Relaxed structures: Sc3S2

One point defect at a time was put into Sc3S2: S vacancy; Ar interstitial. The perfect cell has 35 atoms. Its lattice was held, and the atoms relaxed.

Sc3S2 (R-3m), relaxed in r2SCAN+D3(BJ):
{"group": "R-3m", "cell": {"a": 3.569, "c": 26.159}, "sites": [["S", "6c", 0, 0, 0.392], ["Sc", "3a", 0, 0, 0], ["Sc", "6c", 0, 0, 0.2153]]}

A neutral S vacancy in Sc3S2 (R-3m), 35-atom cell, relaxed in r2SCAN:
{"group": "R3", "cell": {"a": 9.506, "c": 26.293}, "sites": [["S", "3a", 0, 0, 0.4656], ["S", "9b", 0.0473, 0.8076, 0.9159], ["S", "9b", 0.0477, 0.8097, 0.1322], ["S", "9b", 0.1413, 0.429, 0.4656], ["S", "9b", 0.1429, 0.4273, 0.2489], ["Sc", "3a", 0, 0, 0.0735], ["Sc", "3a", 0, 0, 0.6406], ["Sc", "3a", 0, 0, 0.8582], ["Sc", "9b", 0.0455, 0.8077, 0.7396], ["Sc", "9b", 0.0459, 0.8168, 0.3076], ["Sc", "9b", 0.0474, 0.809, 0.524], ["Sc", "9b", 0.1402, 0.4283, 0.641], ["Sc", "9b", 0.142, 0.4275, 0.8567], ["Sc", "9b", 0.1436, 0.4298, 0.0727]]}

A neutral S vacancy in Sc3S2 (R-3m), 35-atom cell, relaxed in PBEsol:
{"group": "R3", "cell": {"a": 9.399, "c": 25.904}, "sites": [["S", "3a", 0, 0, 0.5347], ["S", "9b", 0.0454, 0.2374, 0.2015], ["S", "9b", 0.0492, 0.2399, 0.4174], ["S", "9b", 0.141, 0.7145, 0.7502], ["S", "9b", 0.143, 0.7146, 0.5348], ["Sc", "3a", 0, 0, 0.1416], ["Sc", "3a", 0, 0, 0.3601], ["Sc", "3a", 0, 0, 0.9256], ["Sc", "9b", 0.0459, 0.2384, 0.0261], ["Sc", "9b", 0.0471, 0.2367, 0.5933], ["Sc", "9b", 0.0482, 0.2404, 0.8104], ["Sc", "9b", 0.1404, 0.7116, 0.9266], ["Sc", "9b", 0.1421, 0.7142, 0.1425], ["Sc", "9b", 0.1513, 0.7124, 0.3596]]}

A neutral S vacancy in Sc3S2 (R-3m), 35-atom cell, relaxed in r2SCAN+D3(BJ):
{"group": "R3", "cell": {"a": 9.442, "c": 26.159}, "sites": [["S", "3a", 0, 0, 0.0369], ["S", "9b", 0.0473, 0.8075, 0.4875], ["S", "9b", 0.0478, 0.8096, 0.7035], ["S", "9b", 0.141, 0.429, 0.037], ["S", "9b", 0.1429, 0.4272, 0.8204], ["Sc", "3a", 0, 0, 0.2123], ["Sc", "3a", 0, 0, 0.4297], ["Sc", "3a", 0, 0, 0.6447], ["Sc", "9b", 0.0454, 0.8077, 0.3108], ["Sc", "9b", 0.0458, 0.8174, 0.8791], ["Sc", "9b", 0.0474, 0.809, 0.0955], ["Sc", "9b", 0.1402, 0.4283, 0.2127], ["Sc", "9b", 0.1426, 0.4281, 0.4283], ["Sc", "9b", 0.1435, 0.4298, 0.6439]]}

A neutral Ar interstitial in Sc3S2 (R-3m), 35-atom cell, relaxed in r2SCAN:
{"group": "R-3", "cell": {"a": 9.506, "c": 26.293}, "sites": [["Ar", "3a", 0, 0, 0], ["S", "6c", 0, 0, 0.1097], ["S", "18f", 0.045, 0.808, 0.7754], ["S", "18f", 0.0495, 0.8135, 0.558], ["Sc", "3b", 0, 0, 0.5], ["Sc", "6c", 0, 0, 0.2846], ["Sc", "18f", 0.0471, 0.8074, 0.1679], ["Sc", "18f", 0.0498, 0.8108, 0.382], ["Sc", "18f", 0.0506, 0.7955, 0.9484]]}

A neutral Ar interstitial in Sc3S2 (R-3m), 35-atom cell, relaxed in PBEsol:
{"group": "R-3", "cell": {"a": 9.399, "c": 25.904}, "sites": [["Ar", "3b", 0, 0, 0.5], ["S", "6c", 0, 0, 0.3903], ["S", "18f", 0.0444, 0.2365, 0.275], ["S", "18f", 0.0498, 0.2357, 0.0585], ["Sc", "3a", 0, 0, 0], ["Sc", "6c", 0, 0, 0.216], ["Sc", "18f", 0.0468, 0.2403, 0.668], ["Sc", "18f", 0.0495, 0.2391, 0.8825], ["Sc", "18f", 0.0502, 0.2528, 0.4475]]}

A neutral Ar interstitial in Sc3S2 (R-3m), 35-atom cell, relaxed in r2SCAN+D3(BJ):
{"group": "R-3", "cell": {"a": 9.442, "c": 26.159}, "sites": [["Ar", "3a", 0, 0, 0], ["S", "6c", 0, 0, 0.1096], ["S", "18f", 0.0449, 0.808, 0.7753], ["S", "18f", 0.0496, 0.8135, 0.5581], ["Sc", "3b", 0, 0, 0.5], ["Sc", "6c", 0, 0, 0.2849], ["Sc", "18f", 0.047, 0.8072, 0.1679], ["Sc", "18f", 0.0497, 0.8108, 0.3818], ["Sc", "18f", 0.0506, 0.7958, 0.9487]]}
